Ta2NbVIr4Si4 (Pm)

This crystal was built from TaNbIr2Si2 (P21/m; itself made from TaIrSi by substitution) by replacing 50% of the Nb by V in an ordered pattern.

How was it computed?
r2SCAN: meta-GGA DFT (VASP), gave the structure
PBEsol: plane-wave DFT (VASP), relaxed for itself
PET-OMat-S: machine-learned potential, relaxed for itself

Computing times, on virtual CPUs of a shared server
Method | k-points | One run
r2SCAN (VASP) | 5×9×5 | not given
r2SCAN (GPAW) | 5×9×5 | 10 min on 8 CPUs
PBEsol (VASP) | 5×9×5 | not given
LAK (VASP) | 5×9×5 | not given
PET-OMat-S | n/a | under 1 s on 1 CPU
One run is the wall time to compute the 12-atom cell from scratch, at fixed geometry with those k-points, plus any analysis of its bands, orbitals and charges, which differs between methods.

The density of states is a broadened average over interpolated bands, and can be 20% or more from the value at the Fermi level itself.

What does the calculation predict?
Formation energy (eV/atom): r2SCAN gives −0.847, PBEsol gives −0.827, PET-OMat-S gives −0.781
Volume per atom (Å³): r2SCAN gives 14.51, PBEsol gives 14.35, PET-OMat-S gives 14.75
Bulk modulus (GPa): PET-OMat-S gives 241
Density of states within 0.4 eV of E_F (states/eV per atom): r2SCAN gives 0.40, PBEsol gives 0.48

It has no band gap in r2SCAN, and the states at the Fermi level are mainly V d and Ir d.

What is known of its stability?
At 0 K, PET-OMat-S finds no imaginary vibration in a supercell of 48 atoms. Its r2SCAN energy of mixing from TaNbIr2Si2 and TaVIr2Si2 in the P21/m structure is +3 meV/atom.

Where are the atoms?
The crystal is monoclinic, Pm (No. 6), with a = 6.373 Å, b = 3.771 Å, c = 7.243 Å, β = 90.2°. Its sites are Si 1b (0.239, 1/2, 0.125), 1b (0.724, 1/2, 0.370), 1a (0.766, 0, 0.880), 1a (0.270, 0, 0.624); V 1a (0.525, 0, 0.172); Nb 1b (0.477, 1/2, 0.830); Ta 1b (0.974, 1/2, 0.671), 1a (0.022, 0, 0.327); Ir 1b (0.855, 1/2, 0.065), 1b (0.353, 1/2, 0.434), 1a (0.648, 0, 0.564), 1a (0.146, 0, 0.937).